Relaxed structures: HfSiC2

Biaxial strain was applied to HfSiC2 in the (0001) plane. Positive strain is tensile. Indices refer to the conventional cell of the ordered crystal (P63mc). The atoms and the rest of the lattice relaxed, so that the only stress is the imposed one.

HfSiC2 (P63mc), +0.5% biaxial strain in the (0001) plane, relaxed in PBE (VASP):
{"group": "P6_3mc", "cell": {"a": 3.325, "c": 11.154}, "sites": [["C", "2a", 0, 0, 0.0156], ["C", "2b", "1/3", "2/3", 0.2377], ["Hf", "2b", "1/3", "2/3", 0.4366], ["Si", "2a", 0, 0, 0.186]]}

HfSiC2 (P63mc), +1% biaxial strain in the (0001) plane, relaxed in PBE (VASP):
{"group": "P6_3mc", "cell": {"a": 3.342, "c": 11.125}, "sites": [["C", "2a", 0, 0, 0.0152], ["C", "2b", "1/3", "2/3", 0.2378], ["Hf", "2b", "1/3", "2/3", 0.437], ["Si", "2a", 0, 0, 0.186]]}

HfSiC2 (P63mc), +1.5% biaxial strain in the (0001) plane, relaxed in PBE (VASP):
{"group": "P6_3mc", "cell": {"a": 3.358, "c": 11.096}, "sites": [["C", "2a", 0, 0, 0.0148], ["C", "2b", "1/3", "2/3", 0.2379], ["Hf", "2b", "1/3", "2/3", 0.4374], ["Si", "2a", 0, 0, 0.1859]]}

HfSiC2 (P63mc), +1.5% biaxial strain in the (0001) plane, other dimensions held, relaxed in PBE (VASP):
{"group": "P6_3mc", "cell": {"a": 3.358, "c": 11.183}, "sites": [["C", "2a", 0, 0, 0.015], ["C", "2b", "1/3", "2/3", 0.2381], ["Hf", "2b", "1/3", "2/3", 0.4372], ["Si", "2a", 0, 0, 0.1857]]}
